Crystal record: ReSSe (P-6m2)

This crystal was built from MoSSe (P-6m2; itself made from MoS2 by substitution) by replacing Mo by Re.

VASP relaxed the cell in PBE+D3(BJ), with PBE PAW potentials (S, Se, Re), a 450 eV cutoff, Gaussian smearing of 0.1 eV. That geometry also served for SCAN (GPAW).

Computing times, on virtual CPUs of a shared server
Method | k-points | One run
PBE+D3(BJ) (VASP) | 14×14×3 | not given
SCAN (GPAW) | 14×14×3 | 2.6 min on 4 CPUs
One run is the wall time to compute the 6-atom cell from scratch, at fixed geometry with those k-points, plus any analysis of its bands, orbitals and charges, which differs between methods.

A machine-learned potential finds that this structure, once disturbed, distorts and gains at least 66 meV per atom. The density of states is a broadened average over interpolated bands, and can be 20% or more from the value at the Fermi level itself. The formation energy's elemental references include the S8 molecule.

data_ReSSe
_symmetry_space_group_name_H-M 'P-6m2'
_symmetry_Int_Tables_number 187
_cell_length_a 3.164
_cell_length_b 3.164
_cell_length_c 12.365
_cell_angle_alpha 90
_cell_angle_beta 90
_cell_angle_gamma 120
loop_
_atom_site_label
_atom_site_fract_x
_atom_site_fract_y
_atom_site_fract_z
S1 0.3333 0.6667 0.126
Se1 0.6667 0.3333 0.358
Re1 0.6667 0.3333 0
Re2 0.3333 0.6667 0.5

Property | PBE+D3(BJ) | SCAN
Formation energy (eV/atom) | −0.231 | n/a
Volume per atom (Å³) | 17.86 | n/a
Bulk modulus (GPa) | 36 | n/a
Density of states at E_F (states/eV per atom) | 0.85 | 0.77
Shear modulus (GPa) | 31 | n/a
Highest phonon at Γ (cm⁻¹) | 343 | n/a

It has no band gap in PBE+D3(BJ), and the states at the Fermi level are mainly Re d.

At 0 K, PBE+D3(BJ) finds no imaginary vibration at the zone centre.